Tetragonal Li2MgCo from first principles

The starting structure is that of Li2MgIr (P-43m), with Ir replaced by Co.

VASP relaxed the atoms and the lattice in PBE, with PBE PAW potentials (Li_sv, Mg, Co), a 520 eV cutoff, Gaussian smearing of 0.1 eV and 4×4×4 k-points along the computed cell's own vectors. The spins are collinear and spin–orbit coupling is left out, so no moment has an orbital part. An atom's moment is the part within a sphere round it, so the atoms' moments needn't add up to the cell's. In a test, such moments on V to Ni lay typically 0.2 to 0.4 μB from measured ordered moments. In a test, a search of spin orders like the one below ended with antiparallel spins for three in four known antiferromagnets, and with parallel ones for seven in eight ferromagnets.

Computing times, on virtual CPUs of a shared Intel Xeon server
Method | k-points | Work | Runs | Total CPU time
PBE (VASP) | 4×4×4 | 1 cell of 16 atoms, relaxed | 8 | 41 min
A total includes any relaxation, mostly from another method's geometry, and further runs for band edges, spin states, other properties or references, whose cells and meshes can differ.

The PBE formation energy is against the pure elements, each relaxed by the same method, and has no fitted corrections. In a test on known compounds, such values lay typically 0.05 eV per atom from measured enthalpies, and over 0.18 in one case of ten.

The crystal is tetragonal (P-42m). Its 16-atom cell in fractional coordinates:
a, b, c = 7.014, 5.923, 5.923 Å; α, β, γ = 90°, 90°, 90°
Li 0.5 0.5 0.5
Li 0.5 0.5 0
Li 0.5 0 0.5
Li 0 0.5 0.5
Li 0.7385 0.7337 0.2663
Li 0.7385 0.2663 0.7337
Li 0.2615 0.7337 0.7337
Li 0.2615 0.2663 0.2663
Mg 0 0 0
Mg 0 0 0.5
Mg 0 0.5 0
Mg 0.5 0 0
Co 0.2493 0.2469 0.7531
Co 0.2493 0.7531 0.2469
Co 0.7507 0.2469 0.2469
Co 0.7507 0.7531 0.7531

Spin moments in μB, in the same order of atoms:
PBE: 0.00 0.00 0.00 0.00 0.01 0.01 −0.01 −0.01 0.00 0.00 0.00 0.00 1.40 1.40 −1.40 −1.40

Net spin moment of the 16-atom cell: PBE gives 0.00 μB
Formation energy: PBE gives 0.197 eV/atom
Volume: PBE gives 15.38 Å³ per atom

In PBE the state given has antiparallel spins that cancel, and no gap or one of under 0.1 eV. Its spins started with sizes of 2.5 μB on Co. The crystal was first relaxed from a start with parallel spins, and two other patterns of signs were then tried at that geometry. The lower lay 33 meV per atom of Co below the first state, so it was relaxed in its turn and is the one given. The first had parallel spins, with a net moment of 3.71 μB for this cell. An order that wasn't tried may lie lower. The relaxation kept the symmetry of the atoms and their starting spins. Any distortions of under 0.02 Å were then averaged out. The crystal started in the space group P-43m and ended in P-42m. That change may belong to this one state at 0 K, and need not be seen in a sample.

As the formation energy is positive, the crystal is unstable against its elements in this method.